NbTiPt2S8 (C2/m)

NbTiPt2S8 was derived from NbSnPt2S8 (C2/m; itself made from SnS2 by substitution) by replacing Sn by Ti.

Our DFT code relaxed the cell in r2SCAN+rVV10, with our DFT code's soft PAW datasets, plane waves to 500 eV, Gaussian smearing of 0.1 eV. That geometry also served for the hybrid HSE06 (our DFT code) and the hybrid HSE12 (our DFT code). A copy was also relaxed with rVV10 (our DFT code).

Computing times, on virtual CPUs of a shared Intel Xeon server
Method | k-points | One run
r2SCAN+rVV10 (our DFT code) | 9×5×9 | 2.4 min on 2 CPUs
rVV10 (our DFT code) | 9×5×9 | 3.9 min on 1 CPU
OFR2 (VASP) | 9×5×9 | not given
r2SCAN+rVV10 (our DFT code, second run) | 9×5×9 | 2 min on 2 CPUs
HSE06 (our DFT code) | 9×5×9 | 2.2 min on 16 CPUs
HSE12 (our DFT code) | 9×5×9 | 2.4 min on 16 CPUs
One run is the wall time to compute the 12-atom cell from scratch, at fixed geometry with those k-points, plus any analysis of its bands, orbitals and charges, which differs between methods.

The formation energy's elemental references include the S8 molecule. HSE06 tends to make a metal's bands too wide and its moments too large, so a GGA is often nearer to measurement. HSE12 tends to make a metal's bands too wide and its moments too large, so a GGA is often nearer to measurement. HSE12 is a refit of the screened hybrid HSE06, with more exact exchange. The density of states is a broadened average over interpolated bands, and can be 20% or more from the value at the Fermi level itself.

The crystal is monoclinic (C2/m). Its primitive cell in POSCAR format:
NbTiPt2S8
1.0
0 3.4708 0
-1.4907 0 5.827
10.0545 -1.7354 5.6709
S Nb Ti Pt
8 1 1 2
Direct
0.307 0.3599 0.614
0.9347 0.3949 0.8694
0.8071 0.8597 0.6142
0.4362 0.9005 0.8724
0.0653 0.6051 0.1306
0.693 0.6401 0.386
0.5638 0.0995 0.1276
0.1929 0.1403 0.3858
0.5 0.5 0
0 0 0
0.75 0.25 0.5
0.25 0.75 0.5

Formation energy (eV/atom): r2SCAN+rVV10 gives −0.962, rVV10 gives −0.866
Volume per atom (Å³): r2SCAN+rVV10 gives 19.39, rVV10 gives 19.82
Density of states within 0.4 eV of E_F (states/eV per atom): r2SCAN+rVV10 gives 0.28, HSE06 gives 0.21, rVV10 gives 0.34, HSE12 gives 0.19

It has no band gap in r2SCAN+rVV10, and the states at the Fermi level are mainly Nb d, Ti d and S p. It has none in HSE06 or HSE12 either. The tight-binding model GFN1-xTB has no result, as it relaxes the crystal to another structure.